Relaxed structures: Al3GaSe6

Biaxial strain was applied to Al3GaSe6 in the (001) plane. Positive strain is tensile. Indices refer to the conventional cell of the ordered crystal (Cm). On the tetragonal axes of the simpler crystal in which Al and Ga aren't told apart, (001) is of the type {101}. The atoms and the rest of the lattice relaxed, so that the only stress is the imposed one.

Al3GaSe6 (Cm), -1.5% biaxial strain in the (001) plane, relaxed in HSE06 (VASP):
{"group": "Cm", "cell": {"a": 12.986, "b": 6.978, "c": 7.114, "beta": 121.92}, "sites": [["Al", "2a", 0.2516, 0, 0.9808], ["Al", "4b", 0.0002, 0.2296, 0.002], ["Ga", "2a", 0.2497, 0, 0.5157], ["Se", "2a", 0.0295, 0, 0.2846], ["Se", "2a", 0.0345, 0, 0.7835], ["Se", "2a", 0.1246, 0.5, 0.1274], ["Se", "2a", 0.3747, 0, 0.3684], ["Se", "4b", 0.2828, 0.255, 0.7831]]}

Al3GaSe6 (Cm), -1.5% biaxial strain in the (001) plane, relaxed in PBEsol (GPAW):
{"group": "Cm", "cell": {"a": 12.839, "b": 6.931, "c": 7.067, "beta": 122.04}, "sites": [["Al", "2a", 0.2522, 0, 0.9816], ["Al", "4b", 0.0005, 0.2299, 0.0022], ["Ga", "2a", 0.2496, 0, 0.5156], ["Se", "2a", 0.0259, 0, 0.2857], ["Se", "2a", 0.0317, 0, 0.7758], ["Se", "2a", 0.1303, 0.5, 0.1339], ["Se", "2a", 0.3804, 0, 0.3737], ["Se", "4b", 0.2797, 0.2599, 0.7799]]}

Al3GaSe6 (Cm), -1.5% biaxial strain in the (001) plane, relaxed in r2SCAN (VASP):
{"group": "Cm", "cell": {"a": 12.947, "b": 6.979, "c": 7.112, "beta": 122.14}, "sites": [["Al", "2a", 0.2519, 0, 0.9807], ["Al", "4b", 0.0005, 0.2293, 0.0021], ["Ga", "2a", 0.2499, 0, 0.516], ["Se", "2a", 0.0286, 0, 0.2844], ["Se", "2a", 0.0337, 0, 0.7821], ["Se", "2a", 0.1257, 0.5, 0.1289], ["Se", "2a", 0.376, 0, 0.3701], ["Se", "4b", 0.2819, 0.2555, 0.7821]]}

Al3GaSe6 (Cm), +1.5% biaxial strain in the (001) plane, relaxed in HSE06 (VASP):
{"group": "Cm", "cell": {"a": 13.191, "b": 7.191, "c": 7.105, "beta": 121.68}, "sites": [["Al", "2a", 0.2485, 0.5, 0.4772], ["Al", "4b", 0.0003, 0.2293, 0.0001], ["Ga", "2a", 0.2493, 0.5, 0.0158], ["Se", "2a", 0.1273, 0.5, 0.6277], ["Se", "2a", 0.3835, 0, 0.8858], ["Se", "2a", 0.4639, 0.5, 0.7142], ["Se", "2a", 0.4661, 0.5, 0.2165], ["Se", "4b", 0.2151, 0.2497, 0.216]]}

Al3GaSe6 (Cm), +1.5% biaxial strain in the (001) plane, relaxed in PBEsol (GPAW):
{"group": "Cm", "cell": {"a": 13.057, "b": 7.142, "c": 7.055, "beta": 121.87}, "sites": [["Al", "2a", 0.2478, 0.5, 0.4766], ["Al", "4b", 0.0002, 0.2294, 0.9997], ["Ga", "2a", 0.2494, 0.5, 0.0159], ["Se", "2a", 0.1217, 0.5, 0.6222], ["Se", "2a", 0.3783, 0, 0.8822], ["Se", "2a", 0.4663, 0.5, 0.7115], ["Se", "2a", 0.4693, 0.5, 0.2243], ["Se", "4b", 0.2181, 0.2447, 0.2187]]}

Al3GaSe6 (Cm), +1.5% biaxial strain in the (001) plane, relaxed in r2SCAN (VASP):
{"group": "Cm", "cell": {"a": 13.134, "b": 7.192, "c": 7.103, "beta": 121.74}, "sites": [["Al", "2a", 0.2483, 0.5, 0.4766], ["Al", "4b", 0.0001, 0.229, 0.9998], ["Ga", "2a", 0.2491, 0.5, 0.0157], ["Se", "2a", 0.1262, 0.5, 0.6269], ["Se", "2a", 0.3825, 0, 0.8855], ["Se", "2a", 0.4646, 0.5, 0.7141], ["Se", "2a", 0.4668, 0.5, 0.218], ["Se", "4b", 0.2159, 0.249, 0.2165]]}

Al3GaSe6 (Cm), +3% biaxial strain in the (001) plane, relaxed in HSE06 (VASP):
{"group": "Cm", "cell": {"a": 13.157, "b": 7.297, "c": 7.105, "beta": 120.66}, "sites": [["Al", "2a", 0.2487, 0.5, 0.4772], ["Al", "4b", 0.0005, 0.2294, 0.9993], ["Ga", "2a", 0.249, 0.5, 0.0156], ["Se", "2a", 0.1283, 0.5, 0.6322], ["Se", "2a", 0.3871, 0, 0.8892], ["Se", "2a", 0.4632, 0.5, 0.7141], ["Se", "2a", 0.4641, 0.5, 0.2122], ["Se", "4b", 0.2141, 0.2523, 0.2152]]}

Al3GaSe6 (Cm), +3% biaxial strain in the (001) plane, relaxed in PBEsol (GPAW):
{"group": "Cm", "cell": {"a": 13.022, "b": 7.248, "c": 7.052, "beta": 120.83}, "sites": [["Al", "2a", 0.2478, 0.5, 0.4766], ["Al", "4b", 0.0004, 0.2293, 0.9988], ["Ga", "2a", 0.249, 0.5, 0.0159], ["Se", "2a", 0.1227, 0.5, 0.627], ["Se", "2a", 0.3823, 0, 0.8854], ["Se", "2a", 0.4655, 0.5, 0.7112], ["Se", "2a", 0.4672, 0.5, 0.2197], ["Se", "4b", 0.217, 0.2472, 0.218]]}

Al3GaSe6 (Cm), +3% biaxial strain in the (001) plane, relaxed in r2SCAN (VASP):
{"group": "Cm", "cell": {"a": 13.104, "b": 7.298, "c": 7.101, "beta": 120.72}, "sites": [["Al", "2a", 0.2484, 0.5, 0.4765], ["Al", "4b", 0.0002, 0.2291, 0.9989], ["Ga", "2a", 0.249, 0.5, 0.0159], ["Se", "2a", 0.1273, 0.5, 0.6315], ["Se", "2a", 0.386, 0, 0.8891], ["Se", "2a", 0.4638, 0.5, 0.7137], ["Se", "2a", 0.4649, 0.5, 0.2137], ["Se", "4b", 0.2148, 0.2515, 0.2157]]}

Al3GaSe6 (Cm), +3% biaxial strain in the (001) plane, other dimensions held, relaxed in HSE06 (VASP):
{"group": "Cm", "cell": {"a": 13.294, "b": 7.297, "c": 7.171, "beta": 121.29}, "sites": [["Al", "2a", 0.2486, 0.5, 0.4771], ["Al", "4b", 0.0003, 0.2292, 0.9998], ["Ga", "2a", 0.2491, 0.5, 0.0158], ["Se", "2a", 0.1303, 0.5, 0.6318], ["Se", "2a", 0.3873, 0, 0.8894], ["Se", "2a", 0.4624, 0.5, 0.7155], ["Se", "2a", 0.4641, 0.5, 0.2113], ["Se", "4b", 0.2135, 0.2532, 0.2145]]}

Al3GaSe6 (Cm), +3% biaxial strain in the (001) plane, other dimensions held, relaxed in PBEsol (GPAW):
{"group": "Cm", "cell": {"a": 13.157, "b": 7.248, "c": 7.122, "beta": 121.48}, "sites": [["Al", "2a", 0.2479, 0.5, 0.4765], ["Al", "4b", 0.0001, 0.2292, 0.9993], ["Ga", "2a", 0.2491, 0.5, 0.0162], ["Se", "2a", 0.1249, 0.5, 0.6268], ["Se", "2a", 0.3824, 0, 0.8856], ["Se", "2a", 0.4648, 0.5, 0.7128], ["Se", "2a", 0.4672, 0.5, 0.2188], ["Se", "4b", 0.2164, 0.2483, 0.2171]]}

Al3GaSe6 (Cm), +3% biaxial strain in the (001) plane, other dimensions held, relaxed in r2SCAN (VASP):
{"group": "Cm", "cell": {"a": 13.233, "b": 7.298, "c": 7.168, "beta": 121.34}, "sites": [["Al", "2a", 0.2484, 0.5, 0.4764], ["Al", "4b", 0.5, 0.2711, 0.9992], ["Ga", "2a", 0.2491, 0.5, 0.0162], ["Se", "2a", 0.1293, 0.5, 0.6315], ["Se", "2a", 0.3863, 0, 0.8889], ["Se", "2a", 0.4631, 0.5, 0.7151], ["Se", "2a", 0.4649, 0.5, 0.2128], ["Se", "4b", 0.2142, 0.2523, 0.2151]]}
